Relaxed structures: CaScAsO

In CaScAsO, one O atom in 8 was replaced by P or S. All runs used one cell of 32 atoms, in which the atoms and the lattice relaxed.

CaScAsO (Pmma), relaxed in r2SCAN:
{"group": "Pmma", "cell": {"a": 6.12, "b": 4.039, "c": 6.675}, "sites": [["As", "2e", 0.25, 0, 0.7943], ["Ca", "2e", 0.25, 0, 0.3461], ["O", "2f", 0.25, 0.5, 0.2036], ["Sc", "2b", 0, 0.5, 0]]}

CaScAsO (Pmma), relaxed in PBEsol:
{"group": "Pmma", "cell": {"a": 6.07, "b": 3.991, "c": 6.652}, "sites": [["As", "2e", 0.25, 0, 0.7949], ["Ca", "2e", 0.25, 0, 0.347], ["O", "2f", 0.25, 0.5, 0.2047], ["Sc", "2b", 0, 0.5, 0]]}

CaScAsO (Pmma), relaxed in r2SCAN+D3(BJ)-ATM:
{"group": "Pmma", "cell": {"a": 6.097, "b": 4.024, "c": 6.642}, "sites": [["As", "2e", 0.25, 0, 0.7944], ["Ca", "2e", 0.25, 0, 0.3474], ["O", "2f", 0.25, 0.5, 0.2049], ["Sc", "2b", 0, 0.5, 0]]}

P substituting for O in CaScAsO (Pmma), 1 in 8, relaxed in r2SCAN:
{"group": "Fmm2", "cell": {"a": 12.287, "b": 16.344, "c": 13.528}, "sites": [["As", "8c", 0, 0.1246, 0.8482], ["As", "8c", 0, 0.125, 0.3571], ["As", "16e", 0.249, 0.1274, 0.6501], ["Ca", "8c", 0, 0.1221, 0.5829], ["Ca", "8c", 0, 0.153, 0.0588], ["Ca", "16e", 0.2488, 0.123, 0.4246], ["O", "4a", 0, 0, 0.6516], ["O", "8b", 0.25, 0.25, 0.3566], ["O", "8c", 0, 0.2435, 0.6563], ["O", "8d", 0.2497, 0, 0.8514], ["P", "4a", 0, 0, 0.1034], ["Sc", "8d", 0.125, 0, 0.7518], ["Sc", "8d", 0.1273, 0, 0.2489], ["Sc", "16e", 0.125, 0.2495, 0.7556]]}

P substituting for O in CaScAsO (Pmma), 1 in 8, relaxed in PBEsol:
{"group": "Fmm2", "cell": {"a": 12.16, "b": 16.24, "c": 13.402}, "sites": [["As", "8c", 0, 0.1235, 0.8484], ["As", "8c", 0, 0.1248, 0.3551], ["As", "16e", 0.2499, 0.1271, 0.1509], ["Ca", "8c", 0, 0.1218, 0.5819], ["Ca", "8c", 0, 0.1538, 0.0597], ["Ca", "16e", 0.2494, 0.1227, 0.4248], ["O", "4a", 0, 0, 0.6502], ["O", "8b", 0.25, 0.25, 0.3585], ["O", "8c", 0, 0.2421, 0.656], ["O", "8d", 0.2494, 0, 0.3519], ["P", "4a", 0, 0, 0.0996], ["Sc", "8d", 0.1252, 0, 0.7515], ["Sc", "8d", 0.127, 0, 0.2483], ["Sc", "16e", 0.125, 0.2494, 0.7563]]}

P substituting for O in CaScAsO (Pmma), 1 in 8, relaxed in r2SCAN+D3(BJ)-ATM:
{"group": "Fmm2", "cell": {"a": 12.247, "b": 16.234, "c": 13.49}, "sites": [["As", "8c", 0, 0.1244, 0.8485], ["As", "8c", 0, 0.125, 0.3574], ["As", "16e", 0.2489, 0.1277, 0.6496], ["Ca", "8c", 0, 0.1221, 0.5818], ["Ca", "8c", 0, 0.1532, 0.0582], ["Ca", "16e", 0.2492, 0.1228, 0.4256], ["O", "4a", 0, 0, 0.651], ["O", "8b", 0.25, 0.25, 0.3573], ["O", "8c", 0, 0.2433, 0.6563], ["O", "8d", 0.2497, 0, 0.8514], ["P", "4a", 0, 0, 0.1031], ["Sc", "8d", 0.1251, 0, 0.7515], ["Sc", "8d", 0.1271, 0, 0.2484], ["Sc", "16e", 0.1249, 0.2494, 0.7558]]}

S substituting for O in CaScAsO (Pmma), 1 in 8, relaxed in r2SCAN:
{"group": "Fmm2", "cell": {"a": 12.295, "b": 16.482, "c": 13.369}, "sites": [["As", "8c", 0, 0.124, 0.353], ["As", "8c", 0, 0.1245, 0.8497], ["As", "16e", 0.2486, 0.127, 0.6509], ["Ca", "8c", 0, 0.1219, 0.581], ["Ca", "8c", 0, 0.1494, 0.0633], ["Ca", "16e", 0.2489, 0.1241, 0.4238], ["O", "4a", 0, 0, 0.6503], ["O", "8b", 0.25, 0.25, 0.3568], ["O", "8c", 0, 0.243, 0.6536], ["O", "8d", 0.2498, 0, 0.8529], ["S", "4a", 0, 0, 0.1075], ["Sc", "8d", 0.1247, 0, 0.7514], ["Sc", "8d", 0.1288, 0, 0.2517], ["Sc", "16e", 0.1254, 0.2482, 0.7542]]}

S substituting for O in CaScAsO (Pmma), 1 in 8, relaxed in PBEsol:
{"group": "Fmm2", "cell": {"a": 12.178, "b": 16.329, "c": 13.284}, "sites": [["As", "8c", 0, 0.1239, 0.3517], ["As", "8c", 0, 0.1241, 0.8497], ["As", "16e", 0.2493, 0.1269, 0.6514], ["Ca", "8c", 0, 0.1218, 0.5801], ["Ca", "8c", 0, 0.1498, 0.0636], ["Ca", "16e", 0.2494, 0.1239, 0.424], ["O", "4a", 0, 0, 0.6492], ["O", "8b", 0.25, 0.25, 0.358], ["O", "8c", 0, 0.2422, 0.6533], ["O", "8d", 0.2499, 0, 0.3534], ["S", "4a", 0, 0, 0.1057], ["Sc", "8d", 0.1249, 0, 0.7511], ["Sc", "8d", 0.1284, 0, 0.2514], ["Sc", "16e", 0.1253, 0.2483, 0.7546]]}

S substituting for O in CaScAsO (Pmma), 1 in 8, relaxed in r2SCAN+D3(BJ)-ATM:
{"group": "Fmm2", "cell": {"a": 12.244, "b": 16.417, "c": 13.301}, "sites": [["As", "8c", 0, 0.1239, 0.3529], ["As", "8c", 0, 0.1243, 0.8496], ["As", "16e", 0.2489, 0.1271, 0.6509], ["Ca", "8c", 0, 0.1219, 0.5801], ["Ca", "8c", 0, 0.1496, 0.0628], ["Ca", "16e", 0.2491, 0.1239, 0.4245], ["O", "4a", 0, 0, 0.6494], ["O", "8b", 0.25, 0.25, 0.3578], ["O", "8c", 0, 0.2428, 0.6533], ["O", "8d", 0.2499, 0, 0.8534], ["S", "4a", 0, 0, 0.1061], ["Sc", "8d", 0.1247, 0, 0.7512], ["Sc", "8d", 0.1286, 0, 0.2514], ["Sc", "16e", 0.1254, 0.2483, 0.7544]]}
